Relaxed structures from a DFT study of Pt on Ti's site in TiO2 (I41/amd)

They can include metastable forms and reference structures, such as a clean host or a free molecule. Learned potentials proposed many of the starting structures, and made any amorphous part.

A periodic cell (O48PtTi23, charge +2, atomic moments summing to 1.7 μB), relaxed in DD-RSH-CAM:
72
Lattice="0 0 9.58 -7.5551 7.5551 0 -9.4438 -1.8888 4.79" pbc="T T T"
Ti -3.823 2.835 1.116
Ti -7.546 6.564 1.217
O -5.683 2.843 1.602
O -9.448 6.57 1.627
O -7.575 2.839 3.161
O -3.842 2.84 3.173
O -11.323 6.612 3.167
O -7.56 6.584 3.169
Ti -9.48 2.863 3.484
Ti -5.655 -0.967 3.583
Ti -5.745 2.855 3.6
Ti -9.448 6.621 3.555
O -5.67 0.941 4.008
O -1.856 0.958 3.988
O -13.228 4.718 4.001
O -5.683 4.729 4.009
O -9.438 0.993 4.082
O -9.458 4.669 4.094
O -5.613 -0.962 5.55
O -13.233 2.837 5.544
O -5.669 2.84 5.548
O -9.443 -0.991 5.594
O -9.43 6.67 5.561
O -9.448 2.826 5.841
Ti -5.607 0.929 5.913
Ti -1.863 1.018 5.988
Ti -13.224 4.715 5.983
Ti -5.679 4.721 5.976
Pt -9.439 0.911 6.052
Ti -9.448 4.928 6.051
O -11.399 0.918 6.424
O -7.482 0.899 6.423
O -3.747 0.944 6.397
O -15.103 4.704 6.413
O -11.314 4.68 6.403
O -7.577 4.694 6.405
O -9.439 0.89 7.986
O -5.6 0.927 7.962
O -1.86 0.961 7.957
O -13.214 4.729 7.954
O -5.679 4.72 7.951
O -9.442 4.806 7.979
Ti -11.55 0.944 8.392
Ti -7.334 0.918 8.407
Ti -3.696 0.919 8.38
Ti -15.107 4.719 8.375
Ti -11.341 4.721 8.378
Ti -7.556 4.715 8.383
O -7.573 -0.938 8.792
O -11.295 2.813 8.782
O -7.589 2.811 8.783
O -3.778 2.829 8.794
O -11.313 6.605 8.796
O -7.538 6.625 8.812
O -7.502 0.941 10.348
O -3.785 0.931 10.34
O -11.39 0.959 10.346
O -11.347 4.712 10.34
O -7.562 4.704 10.339
O -15.134 4.728 10.351
Ti -7.533 2.812 10.748
Ti -7.549 -0.963 10.784
Ti -11.382 2.86 10.759
Ti -11.341 6.613 10.768
O -5.664 -0.963 11.195
O -9.432 -0.89 11.218
O -9.46 2.821 11.206
O -13.24 2.852 11.183
O -11.348 2.839 12.738
O -7.547 -0.945 12.754
Ti -9.406 -0.971 13.181
Ti -13.248 2.853 13.162

A periodic cell (O48PtTi23, charge +3, atomic moments summing to 2.6 μB), relaxed in DD-RSH-CAM:
72
Lattice="0 0 9.58 -7.5551 7.5551 0 -9.4438 -1.8888 4.79" pbc="T T T"
Ti -3.845 2.834 1.121
Ti -7.539 6.535 1.255
O -5.701 2.834 1.619
O -9.449 6.585 1.628
O -7.607 2.768 3.191
O -3.843 2.852 3.173
O -11.328 6.631 3.167
O -7.556 6.594 3.166
Ti -9.486 3.05 3.44
Ti -9.458 6.695 3.549
Ti -5.656 -0.966 3.588
Ti -5.747 2.839 3.614
O -5.664 0.938 4.013
O -1.848 0.986 3.99
O -13.225 4.714 3.999
O -5.707 4.718 4.008
O -9.436 1.001 4.096
O -9.459 4.746 4.069
O -13.241 2.831 5.549
O -9.435 -1 5.562
O -5.609 -0.963 5.554
O -5.663 2.832 5.552
O -9.441 6.689 5.573
O -9.444 2.836 5.8
Ti -5.586 0.921 5.917
Pt -9.443 0.903 6.015
Ti -1.853 1.035 6
Ti -13.222 4.712 5.982
Ti -5.675 4.716 5.976
Ti -9.451 4.956 6.082
O -11.393 0.926 6.416
O -7.495 0.896 6.417
O -3.739 0.956 6.406
O -15.098 4.702 6.417
O -11.312 4.677 6.402
O -7.575 4.678 6.404
O -9.438 0.879 7.933
O -5.604 0.92 7.96
O -1.84 1.003 7.975
O -13.212 4.727 7.957
O -5.677 4.695 7.952
O -9.44 4.807 7.981
Ti -7.336 0.887 8.404
Ti -3.696 0.93 8.388
Ti -11.55 0.971 8.387
Ti -7.546 4.638 8.374
Ti -15.095 4.705 8.38
Ti -11.349 4.74 8.383
O -7.569 -0.947 8.796
O -11.294 2.822 8.783
O -7.603 2.784 8.785
O -3.789 2.828 8.8
O -11.302 6.615 8.795
O -7.526 6.56 8.795
O -3.797 0.936 10.344
O -11.353 0.973 10.345
O -11.373 4.725 10.34
O -7.536 4.692 10.344
O -7.534 0.931 10.351
O -15.115 4.717 10.355
Ti -7.542 -0.971 10.782
Ti -7.541 2.794 10.755
Ti -11.388 2.869 10.751
Ti -11.345 6.619 10.771
O -9.428 -0.957 11.21
O -5.672 -0.963 11.204
O -13.228 2.851 11.195
O -9.461 2.946 11.18
O -7.563 -0.914 12.77
O -11.327 2.79 12.763
Ti -9.403 -1.15 13.156
Ti -13.252 2.845 13.17
